Crystal record: CuSi2 (Fm-3m)

This crystal was built from FeSi2 (Fm-3m) by replacing Fe by Cu.

Method
Our DFT code relaxed the cell in r2SCAN, with our DFT code's soft PAW datasets, plane waves to 500 eV, Gaussian smearing of 0.1 eV. A copy was also relaxed with the hybrid HSE06 (our DFT code), PBEsol (VASP) and the machine-learned potential MACE-MPA-0.

Computing times, on virtual CPUs of a shared AMD EPYC server
Method | k-points | One run
r2SCAN (our DFT code) | 12×12×12 | 14 s on 1 CPU
r2SCAN (VASP) | 12×12×12 | not given
PBEsol (VASP) | 12×12×12 | not given
OFR2 (VASP) | 12×12×12 | not given
SCAN (GPAW) | 12×12×12 | not given
HSE06 (our DFT code) | 10×10×10 | 18 s on 4 CPUs
RPA@PBEsol (VASP) | n/a | not given
MACE-MPA-0 | n/a | under 1 s on 1 CPU
One run is the wall time to compute the 3-atom cell from scratch, at fixed geometry with those k-points, plus any analysis of its bands, orbitals and charges, which differs between methods. The RPA's time for a cell covers about twenty starts of its program, on the primitive cell and several k-meshes, which count as one run.

A machine-learned potential finds that this structure, once disturbed, distorts and gains at least 38 meV per atom. The Fermi velocity is from interpolated bands, which at times puts it 10 to 20% too low. HSE06 tends to make a metal's bands too wide and its moments too large, so a GGA is often nearer to measurement. The density of states is a broadened average over interpolated bands, and can be 20% or more from the value at the Fermi level itself.

Structure
data_CuSi2
_symmetry_space_group_name_H-M 'Fm-3m'
_symmetry_Int_Tables_number 225
_cell_length_a 5.611
_cell_length_b 5.611
_cell_length_c 5.611
_cell_angle_alpha 90
_cell_angle_beta 90
_cell_angle_gamma 90
loop_
_atom_site_label
_atom_site_fract_x
_atom_site_fract_y
_atom_site_fract_z
Si1 0.25 0.25 0.25
Cu1 0 0 0

Properties
Property | r2SCAN | HSE06 | PBEsol | MACE-MPA-0
Formation energy (eV/atom) | 0.254 | 0.313 | 0.124 | 0.204
Volume per atom (Å³) | 14.72 | 14.93 | 14.66 | 14.77
Density of states at E_F (states/eV per atom) | 0.32 | 0.31 | 0.36 | n/a
Highest phonon at Γ (cm⁻¹) | 237 | 231 | 239 | 191
Mean Fermi velocity (10⁵ m/s) | 11.7 | 12.5 | 11.1 | n/a

It has no band gap in r2SCAN. It has none in HSE06 either.

Stability
At 0 K, r2SCAN finds no imaginary vibration at the zone centre, though PBEsol finds almost no stiffness against one strain. In r2SCAN it is unstable against its elements. The RPA's numerical error is about 5 meV per atom in a crystal with a clear gap and 15 in one without (40 in a magnetic metal), or at times three times that, so it doesn't resolve smaller differences. In RPA@PBEsol (VASP), at the r2SCAN geometry and so with some strain energy, this crystal's formation energy from the elements is 0.290 eV/atom.